Relaxed structures: NiSi

In NiSi, one Ni atom in 16 was replaced by Fe or Pt. All runs used one cell of 32 atoms, in which the atoms and the lattice relaxed.

Fe substituting for Ni in NiSi (P213), 1 in 16, relaxed in PBEsol (VASP):
{"group": "R3", "cell": {"a": 12.616, "c": 7.71}, "sites": [["Fe", "3a", 0, 0, 0.8956], ["Ni", "9b", 0.0001, 0.5008, 0.9002], ["Ni", "9b", 0.0483, 0.7001, 0.7012], ["Ni", "9b", 0.0492, 0.2022, 0.6996], ["Ni", "9b", 0.1313, 0.0161, 0.3655], ["Ni", "9b", 0.1462, 0.448, 0.7023], ["Si", "3a", 0, 0, 0.5971], ["Si", "9b", 0.0182, 0.8856, 0.1291], ["Si", "9b", 0.0204, 0.3862, 0.1343], ["Si", "9b", 0.0326, 0.8152, 0.4683], ["Si", "9b", 0.1671, 0.8314, 0.9305], ["Si", "9b", 0.187, 0.7162, 0.4716]]}

Pt substituting for Ni in NiSi (P213), 1 in 16, relaxed in PBEsol (VASP):
{"group": "R3", "cell": {"a": 12.714, "c": 7.799}, "sites": [["Ni", "9b", 0.05, 0.6996, 0.1995], ["Ni", "9b", 0.0507, 0.2016, 0.1947], ["Ni", "9b", 0.1351, 0.0157, 0.8656], ["Ni", "9b", 0.1484, 0.4486, 0.2045], ["Ni", "9b", 0.1653, 0.3335, 0.7319], ["Pt", "3a", 0, 0, 0.3986], ["Si", "3a", 0, 0, 0.0831], ["Si", "9b", 0.0013, 0.5004, 0.0959], ["Si", "9b", 0.0172, 0.3836, 0.6352], ["Si", "9b", 0.0183, 0.8797, 0.6432], ["Si", "9b", 0.0303, 0.8142, 0.9688], ["Si", "9b", 0.1822, 0.7225, 0.9668]]}
